Relaxed structures: MgCd2ZnS4

In MgCd2ZnS4, every Zn atom was replaced by Be, Cu, Sn or Hg. Each began in the structure of MgCd2ZnS4, and the atoms and the lattice relaxed within its symmetry.

MgCd2BeS4 (P3m1), unstable to distortion according to a learned potential, relaxed in r2SCAN (VASP):
{"group": "P3m1", "cell": {"a": 3.934, "c": 13.109}, "sites": [["Be", "1a", 0, 0, 0.7604], ["Cd", "1b", "1/3", "2/3", 0.5207], ["Cd", "1c", "2/3", "1/3", 0.2483], ["Mg", "1b", "1/3", "2/3", 0.9822], ["S", "1a", 0, 0, 0.9183], ["S", "1b", "1/3", "2/3", 0.1669], ["S", "1b", "1/3", "2/3", 0.7135], ["S", "1c", "2/3", "1/3", 0.4397]]}

MgCd2BeS4 (P3m1), unstable to distortion according to a learned potential, relaxed in PBEsol (VASP):
{"group": "P3m1", "cell": {"a": 3.909, "c": 13.028}, "sites": [["Be", "1a", 0, 0, 0.7583], ["Cd", "1b", "1/3", "2/3", 0.5206], ["Cd", "1c", "2/3", "1/3", 0.2493], ["Mg", "1b", "1/3", "2/3", 0.9827], ["S", "1a", 0, 0, 0.917], ["S", "1b", "1/3", "2/3", 0.1686], ["S", "1b", "1/3", "2/3", 0.7131], ["S", "1c", "2/3", "1/3", 0.4403]]}

MgCd2CuS4 (P3m1), relaxed in PBEsol (VASP):
{"group": "P3m1", "cell": {"a": 3.979, "c": 12.919}, "sites": [["Cd", "1b", "1/3", "2/3", 0.5178], ["Cd", "1c", "2/3", "1/3", 0.2476], ["Cu", "1a", 0, 0, 0.749], ["Mg", "1b", "1/3", "2/3", 0.9828], ["S", "1a", 0, 0, 0.9261], ["S", "1b", "1/3", "2/3", 0.1727], ["S", "1b", "1/3", "2/3", 0.712], ["S", "1c", "2/3", "1/3", 0.442]]}

MgCd2SnS4 (P3m1), unstable to distortion according to a learned potential, relaxed in PBEsol (VASP):
{"group": "P3m1", "cell": {"a": 4.105, "c": 14.264}, "sites": [["Cd", "1b", "1/3", "2/3", 0.4832], ["Cd", "1c", "2/3", "1/3", 0.247], ["Mg", "1b", "1/3", "2/3", 0.0166], ["S", "1a", 0, 0, 0.9665], ["S", "1b", "1/3", "2/3", 0.19], ["S", "1b", "1/3", "2/3", 0.6634], ["S", "1c", "2/3", "1/3", 0.4266], ["Sn", "1a", 0, 0, 0.7569]]}

MgCd2HgS4 (P3m1), relaxed in r2SCAN (VASP):
{"group": "P3m1", "cell": {"a": 4.138, "c": 13.44}, "sites": [["Cd", "1b", "1/3", "2/3", 0.4986], ["Cd", "1c", "2/3", "1/3", 0.2451], ["Hg", "1a", 0, 0, 0.757], ["Mg", "1b", "1/3", "2/3", 0.9981], ["S", "1a", 0, 0, 0.948], ["S", "1b", "1/3", "2/3", 0.1802], ["S", "1b", "1/3", "2/3", 0.6883], ["S", "1c", "2/3", "1/3", 0.4348]]}

MgCd2HgS4 (P3m1), relaxed in PBEsol (VASP):
{"group": "P3m1", "cell": {"a": 4.115, "c": 13.321}, "sites": [["Cd", "1b", "1/3", "2/3", 0.4984], ["Cd", "1c", "2/3", "1/3", 0.2455], ["Hg", "1a", 0, 0, 0.7559], ["Mg", "1b", "1/3", "2/3", 0.9978], ["S", "1a", 0, 0, 0.947], ["S", "1b", "1/3", "2/3", 0.1816], ["S", "1b", "1/3", "2/3", 0.6883], ["S", "1c", "2/3", "1/3", 0.4354]]}

MgCd2SnS4 (P3m1), held on the lattice of MgCd2ZnS4, relaxed in r2SCAN (VASP):
{"group": "P3m1", "cell": {"a": 4.031, "c": 13.225}, "sites": [["Cd", "1b", "1/3", "2/3", 0.4789], ["Cd", "1c", "2/3", "1/3", 0.2413], ["Mg", "1b", "1/3", "2/3", 0.0123], ["S", "1a", 0, 0, 0.9735], ["S", "1b", "1/3", "2/3", 0.1898], ["S", "1b", "1/3", "2/3", 0.6656], ["S", "1c", "2/3", "1/3", 0.4281], ["Sn", "1a", 0, 0, 0.7604]]}

MgCd2SnS4 (P3m1), held on the lattice of MgCd2ZnS4, relaxed in PBEsol (VASP):
{"group": "P3m1", "cell": {"a": 4.008, "c": 13.135}, "sites": [["Cd", "1b", "1/3", "2/3", 0.4796], ["Cd", "1c", "2/3", "1/3", 0.2415], ["Mg", "1b", "1/3", "2/3", 0.0115], ["S", "1a", 0, 0, 0.9724], ["S", "1b", "1/3", "2/3", 0.19], ["S", "1b", "1/3", "2/3", 0.666], ["S", "1c", "2/3", "1/3", 0.4282], ["Sn", "1a", 0, 0, 0.7607]]}
